Relaxed structures: Y2RuNi3P4

One point defect at a time was put into Y2RuNi3P4: P vacancy (site 1 of 3); P interstitial. The perfect cell has 30 atoms. Its lattice was held, and the atoms relaxed.

A neutral P vacancy (site 1 of 3) in Y2RuNi3P4 (P-4m2), 30-atom cell, relaxed in r2SCAN:
{"group": "C222", "cell": {"a": 5.62, "b": 16.861, "c": 9.193}, "sites": [["Ni", "2a", 0, 0, 0], ["Ni", "4g", 0, 0.3336, 0], ["Ni", "4k", 0.25, 0.25, 0.3933], ["Ni", "8l", 0.2407, 0.0835, 0.6199], ["P", "2d", 0, 0, 0.5], ["P", "4h", 0, 0.1649, 0.5], ["P", "4h", 0, 0.3425, 0.5], ["P", "4k", 0.25, 0.25, 0.142], ["P", "8l", 0.2483, 0.0826, 0.8599], ["Ru", "2b", 0, 0.5, 0], ["Ru", "4g", 0, 0.1669, 0], ["Y", "4k", 0.25, 0.25, 0.7359], ["Y", "8l", 0.2486, 0.4165, 0.262]]}

A neutral P vacancy (site 1 of 3) in Y2RuNi3P4 (P-4m2), 30-atom cell, relaxed in PBEsol:
{"group": "C222", "cell": {"a": 5.564, "b": 16.693, "c": 9.183}, "sites": [["Ni", "2a", 0, 0, 0], ["Ni", "4g", 0, 0.3336, 0], ["Ni", "4k", 0.25, 0.25, 0.3906], ["Ni", "8l", 0.2457, 0.0823, 0.6189], ["P", "2d", 0, 0, 0.5], ["P", "4h", 0, 0.1642, 0.5], ["P", "4h", 0, 0.3407, 0.5], ["P", "4k", 0.25, 0.25, 0.1419], ["P", "8l", 0.2495, 0.0828, 0.8589], ["Ru", "2b", 0, 0.5, 0], ["Ru", "4g", 0, 0.1665, 0], ["Y", "4k", 0.25, 0.25, 0.7366], ["Y", "8l", 0.2495, 0.4163, 0.2614]]}

A neutral P interstitial in Y2RuNi3P4 (P-4m2), 30-atom cell, relaxed in r2SCAN:
31
Lattice="3.9742 3.9742 0 -3.9742 7.9484 0 0 0 9.1928" pbc="T T T"
Ni -0.073 4.079 0.042
Ru 2.119 5.836 0.02
Ru -1.948 6.057 0.001
P -1.424 8.344 0.342
P -1.917 3.927 1.285
P 1.859 4.042 1.419
P -2.619 7.521 1.798
Y -0.045 1.969 2.443
Y -0.059 5.969 2.412
Y -0.27 9.648 2.449
Ni 1.953 7.936 3.508
Ni 1.959 3.944 3.579
Ni -2.093 7.865 3.817
P -0.034 3.989 4.585
P 1.986 5.972 4.586
P 0.002 7.926 4.646
P 1.963 1.978 4.675
P 3.869 3.978 4.712
P -1.994 5.855 4.687
Ni -0.021 2.037 5.666
Ni 0.029 5.952 5.667
Ni -0.004 9.925 5.697
Y 1.991 4.031 6.728
Y -1.953 3.998 6.791
Y -1.939 7.955 6.779
P -0.019 2.057 7.865
P 0.068 5.896 7.897
P 0.043 9.943 7.926
Ru 1.911 2.416 9.048
Ni 0.46 7.76 9.024
Ni -3.802 8.046 9.078

A neutral P interstitial in Y2RuNi3P4 (P-4m2), 30-atom cell, relaxed in PBEsol:
31
Lattice="3.9347 3.9347 0 -3.9347 7.8694 0 0 0 9.1827" pbc="T T T"
Ni -0.077 4.034 0.039
Ru 2.091 5.78 0.016
Ru -1.935 5.985 0.009
P -1.423 8.249 0.33
P -1.902 3.888 1.289
P 1.866 4.003 1.417
P -2.603 7.437 1.808
Y -0.034 1.957 2.439
Y -0.051 5.913 2.406
Y -0.284 9.533 2.428
Ni 1.932 7.859 3.49
Ni 1.949 3.906 3.561
Ni -2.057 7.796 3.806
P -0.03 3.955 4.573
P 1.969 5.912 4.579
P 0.009 7.853 4.649
P 1.953 1.967 4.676
P 3.84 3.94 4.706
P -1.974 5.8 4.68
Ni -0.018 2.022 5.67
Ni 0.031 5.895 5.676
Ni -0.001 9.83 5.716
Y 1.975 3.993 6.721
Y -1.93 3.959 6.778
Y -1.925 7.876 6.777
P -0.024 2.038 7.848
P 0.066 5.833 7.886
P 0.033 9.834 7.928
Ru 1.883 2.392 9.038
Ni 0.458 7.695 8.994
Ni -3.785 7.959 9.087
